Relaxed structures: PbCdSn2Se4

One point defect at a time was put into PbCdSn2Se4: Sn-on-Cd antisite; Sn vacancy (site 2 of 2); Cd-on-Sn antisite (site 2 of 2). The perfect cell has 32 atoms. Its lattice was held, and the atoms relaxed.

PbCdSn2Se4 (P2/m), relaxed in r2SCAN+rVV10:
{"group": "P2/m", "cell": {"a": 7.264, "b": 4.21, "c": 7.303, "beta": 109.52}, "sites": [["Cd", "1f", 0, 0.5, 0.5], ["Pb", "1a", 0, 0, 0], ["Se", "2m", 0.2402, 0, 0.7346], ["Se", "2n", 0.2506, 0.5, 0.2606], ["Sn", "1e", 0.5, 0.5, 0], ["Sn", "1g", 0.5, 0, 0.5]]}

A neutral Sn-on-Cd antisite in PbCdSn2Se4 (P2/m), 32-atom cell, relaxed in r2SCAN:
{"group": "C2/m", "cell": {"a": 16.919, "b": 8.464, "c": 11.969, "beta": 90.28}, "sites": [["Cd", "2d", 0, 0.5, 0.5], ["Cd", "4i", 0.2493, 0.5, 0.0013], ["Pb", "8j", 0.1252, 0.251, 0.249], ["Se", "4i", 0.0027, 0, 0.7504], ["Se", "4i", 0.0028, 0.5, 0.748], ["Se", "4i", 0.2472, 0.5, 0.7563], ["Se", "4i", 0.2472, 0, 0.756], ["Se", "8j", 0.1204, 0.2627, 0.5027], ["Se", "8j", 0.1311, 0.2494, 0.9973], ["Sn", "2a", 0, 0, 0], ["Sn", "2b", 0, 0.5, 0], ["Sn", "2c", 0, 0, 0.5], ["Sn", "4i", 0.2431, 0.5, 0.5019], ["Sn", "8j", 0.1253, 0.251, 0.7525]]}

A neutral Sn-on-Cd antisite in PbCdSn2Se4 (P2/m), 32-atom cell, relaxed in PBEsol:
{"group": "C2/m", "cell": {"a": 16.689, "b": 8.381, "c": 11.835, "beta": 90.35}, "sites": [["Cd", "2d", 0, 0.5, 0.5], ["Cd", "4i", 0.2494, 0.5, 0.0008], ["Pb", "8j", 0.1251, 0.2508, 0.2493], ["Se", "4i", 0.0029, 0.5, 0.7465], ["Se", "4i", 0.0029, 0, 0.7506], ["Se", "4i", 0.2469, 0, 0.7552], ["Se", "4i", 0.2477, 0.5, 0.7563], ["Se", "8j", 0.1211, 0.2603, 0.503], ["Se", "8j", 0.1313, 0.2496, 0.9975], ["Sn", "2a", 0, 0, 0], ["Sn", "2b", 0, 0.5, 0], ["Sn", "2c", 0, 0, 0.5], ["Sn", "4i", 0.2472, 0.5, 0.5009], ["Sn", "8j", 0.1254, 0.251, 0.7517]]}

A neutral Sn vacancy (site 2 of 2) in PbCdSn2Se4 (P2/m), 32-atom cell, relaxed in r2SCAN:
{"group": "C2/m", "cell": {"a": 16.919, "b": 8.464, "c": 11.969, "beta": 90.28}, "sites": [["Cd", "8j", 0.1223, 0.2431, 0.2469], ["Pb", "2c", 0, 0, 0.5], ["Pb", "2d", 0, 0.5, 0.5], ["Pb", "4i", 0.2452, 0.5, 0.9967], ["Se", "4i", 0.0038, 0, 0.7568], ["Se", "4i", 0.0207, 0.5, 0.2389], ["Se", "4i", 0.2294, 0, 0.2527], ["Se", "4i", 0.2434, 0, 0.7498], ["Se", "8j", 0.1185, 0.263, 0], ["Se", "8j", 0.1286, 0.2522, 0.4886], ["Sn", "2b", 0, 0.5, 0], ["Sn", "4i", 0.2482, 0, 0.4952], ["Sn", "8j", 0.1214, 0.2314, 0.7608]]}

A neutral Sn vacancy (site 2 of 2) in PbCdSn2Se4 (P2/m), 32-atom cell, relaxed in PBEsol:
{"group": "C2/m", "cell": {"a": 16.689, "b": 8.381, "c": 11.835, "beta": 90.35}, "sites": [["Cd", "8j", 0.1234, 0.244, 0.2453], ["Pb", "2c", 0, 0, 0.5], ["Pb", "2d", 0, 0.5, 0.5], ["Pb", "4i", 0.2473, 0.5, 0.9979], ["Se", "4i", 0.0006, 0, 0.7562], ["Se", "4i", 0.015, 0.5, 0.2422], ["Se", "4i", 0.2349, 0, 0.2536], ["Se", "4i", 0.2489, 0, 0.7472], ["Se", "8j", 0.1196, 0.2608, 0.0021], ["Se", "8j", 0.1288, 0.2516, 0.4914], ["Sn", "2b", 0, 0.5, 0], ["Sn", "4i", 0.2495, 0, 0.4977], ["Sn", "8j", 0.1215, 0.2362, 0.758]]}

A neutral Cd-on-Sn antisite (site 2 of 2) in PbCdSn2Se4 (P2/m), 32-atom cell, relaxed in r2SCAN:
{"group": "C2/m", "cell": {"a": 16.919, "b": 8.464, "c": 11.969, "beta": 90.28}, "sites": [["Cd", "2a", 0, 0, 0], ["Cd", "8j", 0.1245, 0.2453, 0.2497], ["Pb", "2c", 0, 0, 0.5], ["Pb", "2d", 0, 0.5, 0.5], ["Pb", "4i", 0.2494, 0, 0.9971], ["Se", "4i", 0.0062, 0.5, 0.7531], ["Se", "4i", 0.019, 0, 0.2407], ["Se", "4i", 0.2259, 0.5, 0.2526], ["Se", "4i", 0.245, 0.5, 0.7497], ["Se", "8j", 0.1191, 0.2424, 0.0026], ["Se", "8j", 0.1276, 0.2498, 0.495], ["Sn", "2b", 0, 0.5, 0], ["Sn", "4i", 0.2474, 0.5, 0.4946], ["Sn", "8j", 0.1249, 0.2604, 0.7521]]}

A neutral Cd-on-Sn antisite (site 2 of 2) in PbCdSn2Se4 (P2/m), 32-atom cell, relaxed in PBEsol:
{"group": "C2/m", "cell": {"a": 16.689, "b": 8.381, "c": 11.835, "beta": 90.35}, "sites": [["Cd", "2a", 0, 0, 0], ["Cd", "8j", 0.1247, 0.2486, 0.2489], ["Pb", "2c", 0, 0, 0.5], ["Pb", "2d", 0, 0.5, 0.5], ["Pb", "4i", 0.2497, 0, 0.9997], ["Se", "4i", 0.0044, 0.5, 0.2472], ["Se", "4i", 0.0078, 0, 0.2408], ["Se", "4i", 0.2407, 0.5, 0.2533], ["Se", "4i", 0.2459, 0, 0.252], ["Se", "8j", 0.119, 0.2423, 0.0045], ["Se", "8j", 0.1278, 0.2502, 0.4948], ["Sn", "2b", 0, 0.5, 0], ["Sn", "4i", 0.2499, 0, 0.5005], ["Sn", "8j", 0.1245, 0.2506, 0.7513]]}

A neutral Cd-on-Sn antisite (site 2 of 2) in PbCdSn2Se4 (P2/m), 32-atom cell, relaxed in r2SCAN+rVV10:
{"group": "C2/m", "cell": {"a": 16.811, "b": 8.421, "c": 11.897, "beta": 90.32}, "sites": [["Cd", "2a", 0, 0, 0], ["Cd", "8j", 0.1246, 0.2463, 0.2492], ["Pb", "2c", 0, 0, 0.5], ["Pb", "2d", 0, 0.5, 0.5], ["Pb", "4i", 0.2497, 0, 0.9979], ["Se", "4i", 0.0041, 0.5, 0.753], ["Se", "4i", 0.016, 0, 0.2411], ["Se", "4i", 0.2296, 0.5, 0.2528], ["Se", "4i", 0.2469, 0.5, 0.749], ["Se", "8j", 0.1191, 0.2423, 0.0039], ["Se", "8j", 0.1276, 0.2497, 0.495], ["Sn", "2b", 0, 0.5, 0], ["Sn", "4i", 0.2483, 0.5, 0.496], ["Sn", "8j", 0.1248, 0.2573, 0.7514]]}
